SrMg2Te3 (P-3m1)

SrMg2Te3 was built from SrCa2Te3 (P-3m1) by replacing Ca by Mg.

Method
The geometry is from r2SCAN (VASP, 450 eV cutoff) under symmetry constraints. Single-point runs followed with the hybrid HSE06 (VASP). Values from PBEsol (VASP) and the machine-learned potential PET-OMat-S follow a separate relaxation.

Computing times, on virtual CPUs of a shared Intel Xeon server
Method | k-points | One run
r2SCAN (VASP) | 9×9×3 | 3.8 min on 1 CPU
PBEsol (VASP) | 9×9×3 | 47 s on 1 CPU
HSE06 (VASP) | 10×10×4 | 7.7 min on 16 CPUs
HSE12s (VASP) | 5×5×2 | 4.4 min on 4 CPUs
HSE06+BSE (VASP) | 7×7×3 | 10 min on 16 CPUs
PET-OMat-S | n/a | under 1 s on 1 CPU
One run is the wall time to compute the 6-atom cell from scratch, at fixed geometry with those k-points, plus any analysis of its bands, orbitals and charges, which differs between methods. HSE06 (VASP) takes its exact exchange from every second k-point along each axis. The time of a method with +BSE in its name includes its semilocal bands and screening, but not the run whose gap it borrows.

Spin-orbit coupling is left out of the properties listed below, though the crystal holds Te. Optical values are for the mean permittivity over polarisations, from direct transitions, broadened by 0.1 eV or more, and lack excitons, local fields and phonons. They have a k-mesh of their own (14×14×6), which can leave them a few per cent off. For HSE06 they come from the transitions of r2SCAN, all moved by the difference between the direct gaps, which can jump by a few tenths of an eV where that gap changes its k-point or its bands. The onset of absorption is not the band gap. In tests on known crystals, it was typically 23% too low in PBEsol and 8% too low in r2SCAN, but 9% too high with the hybrid HSE06. In tests on transparent crystals, the index at 589 nm was typically 11% too high in PBEsol and 6% too high in r2SCAN, and 3 or 4% off with the hybrid HSE06.

Structure
The crystal is trigonal (P-3m1). Its primitive cell in JSON:
{"lattice_angstrom": [[4.3723, 0.0, 0.0], [-2.1862, 3.7865, 0.0], [0.0, 0.0, 10.8085]], "species": ["Mg", "Mg", "Sr", "Te", "Te", "Te"], "fractional": [[0.3333, 0.6667, 0.3435], [0.6667, 0.3333, 0.6565], [0.0, 0.0, 0.0], [0.0, 0.0, 0.5], [0.3333, 0.6667, 0.8051], [0.6667, 0.3333, 0.1949]]}

Sr has 6 Te at 3.29 Å; Mg has 6 Te at 2.99 to 3.04 Å.

Stability
At 0 K, PBEsol finds no imaginary vibration at the zone centre.

Properties
Property | r2SCAN | HSE06 | PBEsol | PET-OMat-S
Band gap (eV) | 1.61 | 1.76 | 1.06 | n/a
Formation energy (eV/atom) | −1.296 | n/a | −1.098 | −1.093
Volume per atom (Å³) | 29.82 | n/a | 28.99 | 30.18
Onset of strong absorption (10 per μm), in eV | 3.04 | 3.19 | 2.51 | n/a
Reflectance at 589 nm (%) | 24.5 | 23.5 | 31.4 | n/a
Refractive index at 589 nm | 2.96 | 2.88 | 3.55 | n/a

In r2SCAN the gap is indirect; the valence edge is mainly Te p.